Trigonal CsSr4 from first principles

CsSr4 was derived from BaSr4 (R-3m) by replacing Ba by Cs.

r2SCAN: meta-GGA DFT (VASP), gave the structure
PBEsol: plane-wave DFT (VASP), relaxed for itself
PET-OMAD-S: machine-learned potential, relaxed for itself

Computing times, on virtual CPUs of a shared Intel Xeon server
Method | k-points | One run
r2SCAN (VASP) | 9×9×9 | 3.4 min on 8 CPUs
PBEsol (VASP) | 9×9×9 | 92 s on 6 CPUs
PET-OMAD-S | n/a | under 1 s on 1 CPU
One run is the wall time to compute the 5-atom cell from scratch, at fixed geometry with those k-points, plus any analysis of its bands, orbitals and charges, which differs between methods.

The density of states is a broadened average over interpolated bands, and can be 20% or more from the value at the Fermi level itself.

Property | Method and value
Formation energy (eV/atom) | r2SCAN gives 0.074, PBEsol gives 0.068, PET-OMAD-S gives 0.063
Volume per atom (Å³) | r2SCAN gives 63.07, PBEsol gives 57.55, PET-OMAD-S gives 57.49
Bulk modulus (GPa) | PET-OMAD-S gives 9
Density of states at E_F (states/eV per atom) | r2SCAN gives 1.35, PBEsol gives 1.28
Shear modulus (GPa) | PET-OMAD-S gives 5
Debye temperature from elasticity (K) | PET-OMAD-S gives 111
Highest phonon at Γ (cm⁻¹) | PET-OMAD-S gives 92

It has no band gap in r2SCAN, and the states at the Fermi level are mainly Sr d and Sr p.

At 0 K, local-orbital rev-vdW-DF2 in the program CP2K finds no imaginary vibration at the zone centre. In r2SCAN it is unstable against its elements.

data_CsSr4
_symmetry_space_group_name_H-M 'R-3m'
_symmetry_Int_Tables_number 166
_cell_length_a 4.41
_cell_length_b 4.41
_cell_length_c 56.183
_cell_angle_alpha 90
_cell_angle_beta 90
_cell_angle_gamma 120
loop_
_atom_site_label
_atom_site_fract_x
_atom_site_fract_y
_atom_site_fract_z
Sr1 0 0 0.407
Sr2 0 0 0.1976
Cs1 0 0 0